Relaxed structures: Cu2O3

In Cu2O3, one Cu atom in 12 was replaced by Zn, Pd or Cd. All runs used one cell of 30 atoms, in which the atoms and the lattice relaxed.

Cu2O3 (Fdd2), relaxed in r2SCAN+rVV10:
{"group": "Fdd2", "cell": {"a": 9.561, "b": 11.919, "c": 3.375}, "sites": [["Cu", "16b", 0.1168, 0.297, 0.5011], ["O", "8a", 0, 0, 0.9173], ["O", "16b", 0.0186, 0.1681, 0.3822]]}

Cu2O3 (Fdd2), relaxed in HISS:
{"group": "Fdd2", "cell": {"a": 9.515, "b": 11.681, "c": 3.499}, "sites": [["Cu", "16b", 0.1163, 0.2966, 0.503], ["O", "8a", 0, 0, 0.9408], ["O", "16b", 0.0198, 0.169, 0.3686]]}

Zn substituting for Cu in Cu2O3 (Fdd2), 1 in 12, spin-polarized, relaxed in r2SCAN:
30
Lattice="4.7466 0.0647 -5.0841 -4.8529 0.0168 -5.1827 -4.7703 6.0024 -0.0961" pbc="T T T"
O -2.432 3.084 -7.997
O -4.82 6.036 -7.191
Cu -1.159 2.496 -6.886
Cu -3.707 3.62 -6.855
O -2.254 1.035 -6.418
O -2.628 5.074 -6.422
Cu -6.125 5.465 -6.11
Cu 1.218 0.623 -5.961
O 0.116 2.091 -5.55
O -5.039 4.032 -5.605
Cu -5.959 2.463 -5.221
Cu 1.066 3.653 -5.19
O -7.441 5.026 -4.841
O 2.508 1.067 -4.671
O -2.42 3.088 -4.627
Cu -1.321 5.529 -4.36
Cu -3.613 0.534 -4.28
O -0.273 4.073 -3.981
O -4.624 2.069 -3.916
O -0.066 0.147 -3.616
Zn -0.959 2.157 -3.642
Cu -3.672 3.606 -3.47
O -2.361 0.884 -2.98
O -2.594 5.07 -3.035
Cu -6.117 5.426 -2.646
Cu 1.267 0.608 -2.478
O -4.97 3.996 -2.199
O 0.245 2.079 -2.044
O -2.379 2.988 -1.178
O -0.024 0.064 -0.285

Zn substituting for Cu in Cu2O3 (Fdd2), 1 in 12, spin-polarized, relaxed in PBEsol:
30
Lattice="4.7599 0.0625 -5.0463 -4.8471 0.0053 -5.1263 -4.7681 5.9859 -0.0784" pbc="T T T"
O -2.422 3.066 -7.933
O -4.807 6.016 -7.123
Cu -1.148 2.48 -6.815
Cu -3.691 3.594 -6.774
O -2.245 1.014 -6.358
O -2.61 5.052 -6.346
Cu -6.108 5.435 -6.035
Cu 1.229 0.619 -5.903
O 0.131 2.089 -5.482
O -5.023 4.003 -5.523
Cu -5.951 2.428 -5.158
Cu 1.102 3.644 -5.124
O -7.41 5.009 -4.757
O 2.524 1.046 -4.62
O -2.441 3.066 -4.617
Cu -1.297 5.481 -4.308
Cu -3.602 0.54 -4.241
O -0.194 4.066 -3.883
O -4.649 2.036 -3.84
O -0.071 0.152 -3.61
Zn -1.001 2.22 -3.596
Cu -3.683 3.581 -3.45
O -2.59 5.035 -3.001
O -2.348 0.906 -2.937
Cu -6.108 5.41 -2.607
Cu 1.272 0.601 -2.477
O -4.969 3.984 -2.162
O 0.24 2.066 -2.03
O -2.373 2.982 -1.176
O -0.018 0.05 -0.297

Zn substituting for Cu in Cu2O3 (Fdd2), 1 in 12, spin-polarized, relaxed in r2SCAN+rVV10:
30
Lattice="4.7376 0.0675 -4.9836 -4.8412 0.0198 -5.0779 -4.7602 6.021 -0.0962" pbc="T T T"
O -2.428 3.099 -7.867
O -4.593 2.105 -7.071
O -4.81 6.057 -7.075
Cu -1.159 2.508 -6.754
Cu -3.698 3.637 -6.722
O -2.243 1.044 -6.278
O -2.628 5.092 -6.286
Cu -6.108 5.485 -5.988
Cu 1.213 0.628 -5.841
O -5.032 4.049 -5.48
O 0.124 2.101 -5.435
Cu -5.947 2.472 -5.115
Cu 1.069 3.667 -5.085
O -7.426 5.044 -4.731
O 2.51 1.072 -4.568
O -2.408 3.101 -4.56
Cu -1.313 5.546 -4.272
Cu -3.606 0.541 -4.193
O -0.273 4.089 -3.883
O -4.61 2.074 -3.826
O -0.065 0.144 -3.569
Zn -0.97 2.174 -3.562
Cu -3.658 3.618 -3.404
O -2.593 5.085 -2.963
O -2.349 0.893 -2.904
Cu -6.1 5.444 -2.595
Cu 1.262 0.611 -2.429
O -4.965 4.011 -2.148
O -2.373 3.001 -1.179
O -0.023 0.057 -0.303

Pd substituting for Cu in Cu2O3 (Fdd2), 1 in 12, relaxed in r2SCAN:
30
Lattice="4.6764 0.0637 -4.7656 -5.035 0.003 -5.0952 -4.8187 6.0846 -0.2014" pbc="T T T"
O -2.585 3.105 -7.777
O -0.17 0.107 -6.812
Cu -3.909 3.659 -6.712
Cu -1.369 2.511 -6.591
O -2.438 0.999 -6.245
O -2.866 5.131 -6.221
Cu -6.316 5.546 -6.017
Cu 1.056 0.625 -5.613
O -5.271 4.073 -5.512
O -0.056 2.156 -5.213
Cu -6.16 2.459 -5.151
Cu 0.992 3.722 -5.016
O -7.644 5.077 -4.833
O -2.599 3.076 -4.572
O 2.444 1.04 -4.402
Cu -3.742 0.56 -4.218
Cu -1.417 5.582 -4.205
O -4.81 2.083 -3.858
O -0.284 4.189 -3.709
O -4.883 6.097 -3.715
Cu -3.879 3.654 -3.481
Pd -1.256 2.51 -3.309
O -2.38 0.892 -2.957
O -2.729 5.078 -2.974
Cu -6.221 5.475 -2.69
Cu 1.226 0.569 -2.377
O -5.134 4.039 -2.16
O 0.222 2.088 -1.991
O -2.341 2.933 -1.325
O 0.029 0.051 -0.295

Pd substituting for Cu in Cu2O3 (Fdd2), 1 in 12, relaxed in PBEsol:
30
Lattice="4.6151 0.063 -4.5935 -5.1204 0.0059 -5.0599 -4.8337 6.1349 -0.2694" pbc="T T T"
O -2.678 3.132 -7.699
O -0.242 0.145 -6.69
Cu -4.028 3.704 -6.661
Cu -1.489 2.531 -6.465
O -2.549 1.006 -6.129
O -2.991 5.165 -6.127
Cu -6.42 5.594 -5.998
O -5.39 4.118 -5.472
Cu 0.968 0.632 -5.444
O -0.16 2.196 -5.068
Cu -6.258 2.478 -5.109
Cu 0.916 3.768 -4.917
O -7.748 5.112 -4.829
O -2.626 3.106 -4.529
Cu -3.814 0.578 -4.171
O 2.386 1.022 -4.242
Cu -1.485 5.608 -4.139
O -4.871 2.121 -3.836
O -4.909 6.144 -3.745
O -0.35 4.225 -3.597
Cu -3.939 3.7 -3.469
Pd -1.302 2.529 -3.25
O -2.408 0.899 -2.939
O -2.795 5.104 -2.914
Cu -6.274 5.514 -2.748
Cu 1.183 0.574 -2.289
O -5.203 4.085 -2.169
O 0.179 2.114 -1.946
O -2.359 2.89 -1.362
O 0.055 0.051 -0.311

Pd substituting for Cu in Cu2O3 (Fdd2), 1 in 12, relaxed in r2SCAN+rVV10:
30
Lattice="4.6469 0.0629 -4.6447 -5.0548 0.003 -5.0167 -4.8147 6.1069 -0.221" pbc="T T T"
O -2.611 3.12 -7.664
O -0.195 0.111 -6.696
Cu -3.94 3.678 -6.608
Cu -1.409 2.52 -6.463
O -2.466 1.001 -6.122
O -2.907 5.146 -6.098
Cu -6.338 5.566 -5.929
Cu 1.02 0.626 -5.483
O -5.304 4.091 -5.417
O -0.092 2.167 -5.087
Cu -6.183 2.467 -5.068
Cu 0.965 3.74 -4.917
O -7.669 5.093 -4.758
O -2.605 3.092 -4.512
O 2.423 1.035 -4.289
Cu -3.763 0.563 -4.145
Cu -1.436 5.595 -4.124
O -4.817 2.095 -3.793
O -4.883 6.116 -3.689
O -0.31 4.205 -3.613
Cu -3.892 3.673 -3.431
Pd -1.272 2.516 -3.242
O -2.384 0.892 -2.906
O -2.751 5.09 -2.904
Cu -6.226 5.493 -2.673
Cu 1.208 0.57 -2.316
O -5.152 4.058 -2.124
O 0.218 2.098 -1.944
O -2.333 2.933 -1.339
O 0.037 0.049 -0.31

Pd substituting for Cu in Cu2O3 (Fdd2), 1 in 12, relaxed in HSE06 (doubtful: it relaxed to a cell whose proportions differ from the given one's by over 8%):
30
Lattice="4.735 0.0593 -5.1106 -4.919 -0.0004 -5.2884 -4.7894 5.9358 -0.1244" pbc="T T T"
O -2.478 3.008 -8.066
O -0.077 0.062 -7.126
Cu -3.767 3.544 -6.972
Cu -1.221 2.445 -6.941
O -2.307 0.968 -6.581
O -2.705 5.003 -6.539
Cu -6.176 5.405 -6.216
Cu 1.175 0.604 -5.992
O -5.107 3.958 -5.741
O 0.077 2.084 -5.58
Cu -6.024 2.412 -5.345
Cu 1.072 3.619 -5.268
O -7.496 4.97 -4.985
O 2.512 1.036 -4.753
O -2.553 2.967 -4.703
Cu -3.639 0.544 -4.392
Cu -1.334 5.458 -4.418
O -4.736 2.015 -4.016
O -0.205 4.067 -3.973
O -0.054 0.022 -3.628
Cu -3.798 3.547 -3.597
Pd -1.195 2.449 -3.468
O -2.644 4.975 -3.169
O -2.342 0.877 -3.069
Cu -6.151 5.348 -2.705
Cu 1.268 0.556 -2.543
O -5.044 3.926 -2.247
O 0.242 2.025 -2.111
O -2.335 2.956 -1.249
O 0.015 0.041 -0.249

Cd substituting for Cu in Cu2O3 (Fdd2), 1 in 12, relaxed in r2SCAN:
30
Lattice="4.8022 0.1118 -5.1011 -4.9266 0.0161 -5.2146 -4.805 5.9884 -0.1294" pbc="T T T"
O -2.443 3.126 -7.997
O -4.566 2.083 -7.163
O -4.822 5.989 -7.218
Cu -1.133 2.513 -6.95
Cu -3.665 3.597 -6.763
O -2.219 1.013 -6.53
O -2.617 5.105 -6.43
Cu -6.156 5.46 -6.167
Cu 1.239 0.659 -5.983
O 0.168 2.144 -5.643
O -5.103 4.022 -5.595
Cu 1.133 3.707 -5.293
Cu -6.046 2.452 -5.237
O -7.523 5.041 -4.954
O -2.66 3.075 -4.842
O 2.525 1.117 -4.694
Cu -1.318 5.555 -4.455
Cu -3.704 0.534 -4.321
O -0.141 4.202 -4.057
O -4.767 2.036 -3.894
O -0.09 0.167 -3.577
Cu -3.806 3.61 -3.596
Cd -1.106 2.362 -3.544
O -2.633 5.034 -3.179
O -2.489 0.82 -2.963
Cu -6.185 5.402 -2.669
Cu 1.317 0.591 -2.501
O -5.022 3.997 -2.229
O -2.332 2.983 -1.23
O -0.04 0.098 -0.307

Cd substituting for Cu in Cu2O3 (Fdd2), 1 in 12, relaxed in PBEsol:
30
Lattice="4.7931 0.1104 -5.0819 -4.9197 0.0178 -5.1972 -4.7991 5.9904 -0.1301" pbc="T T T"
O -2.442 3.126 -7.986
O -4.823 5.996 -7.21
O -4.573 2.082 -7.139
Cu -1.134 2.507 -6.93
Cu -3.665 3.599 -6.746
O -2.226 1.018 -6.491
O -2.616 5.103 -6.407
Cu -6.153 5.459 -6.147
Cu 1.235 0.662 -5.964
O 0.162 2.146 -5.619
O -5.095 4.024 -5.572
Cu 1.129 3.709 -5.272
Cu -6.036 2.448 -5.223
O -7.506 5.041 -4.922
O -2.647 3.092 -4.836
O 2.515 1.113 -4.669
Cu -1.321 5.548 -4.438
Cu -3.698 0.538 -4.303
O -0.137 4.2 -4.028
O -4.761 2.039 -3.876
O -0.089 0.17 -3.579
Cu -3.8 3.619 -3.583
Cd -1.106 2.356 -3.545
O -2.624 5.034 -3.153
O -2.486 0.827 -2.944
Cu -6.175 5.399 -2.666
Cu 1.314 0.593 -2.493
O -5.01 4 -2.215
O -2.329 2.984 -1.236
O -0.04 0.101 -0.314

Cd substituting for Cu in Cu2O3 (Fdd2), 1 in 12, relaxed in r2SCAN+rVV10:
30
Lattice="4.7912 0.1122 -5.0004 -4.9165 0.0156 -5.1128 -4.7942 6.006 -0.1271" pbc="T T T"
O -2.437 3.136 -7.875
O -4.817 6.017 -7.1
O -4.554 2.088 -7.017
Cu -1.138 2.521 -6.814
Cu -3.663 3.614 -6.648
O -2.215 1.02 -6.386
O -2.623 5.118 -6.3
Cu -6.144 5.477 -6.047
Cu 1.231 0.661 -5.861
O 0.17 2.152 -5.522
O -5.1 4.035 -5.484
Cu 1.133 3.717 -5.182
Cu -6.035 2.458 -5.134
O -2.646 3.089 -4.77
O -7.508 5.052 -4.844
O 2.527 1.116 -4.588
Cu -1.308 5.567 -4.358
Cu -3.697 0.535 -4.238
O -0.138 4.212 -3.948
O -4.746 2.041 -3.811
O -0.087 0.163 -3.535
Cd -1.113 2.369 -3.469
Cu -3.791 3.622 -3.523
O -2.628 5.046 -3.097
O -2.477 0.826 -2.893
Cu -6.168 5.416 -2.621
Cu 1.31 0.593 -2.451
O -5.017 4.01 -2.173
O -2.33 2.989 -1.228
O -0.039 0.088 -0.323

Cd substituting for Cu in Cu2O3 (Fdd2), 1 in 12, relaxed in HSE06:
30
Lattice="4.7912 0.1017 -5.3095 -4.902 0.0181 -5.4152 -4.7939 5.8938 -0.1248" pbc="T T T"
O -2.437 3.061 -8.245
O -4.555 2.045 -7.471
O -4.8 5.895 -7.443
Cu -1.123 2.471 -7.211
Cu -3.661 3.536 -7.039
O -2.206 0.987 -6.817
O -2.597 5.024 -6.709
Cu -6.128 5.379 -6.393
Cu 1.249 0.642 -6.223
O 0.167 2.107 -5.887
O -5.064 3.955 -5.841
Cu 1.127 3.642 -5.501
Cu -6.015 2.424 -5.441
O -7.494 4.974 -5.166
O 2.521 1.099 -4.921
O -2.639 2.999 -4.936
Cu -1.324 5.469 -4.631
Cu -3.678 0.529 -4.49
O -0.142 4.13 -4.252
O -4.755 2.009 -4.078
O -0.086 0.151 -3.664
Cd -1.081 2.334 -3.667
Cu -3.796 3.545 -3.724
O -2.625 4.959 -3.335
O -2.47 0.803 -3.115
Cu -6.172 5.319 -2.759
Cu 1.316 0.571 -2.602
O -5.009 3.927 -2.341
O -2.327 2.942 -1.219
O -0.038 0.094 -0.261
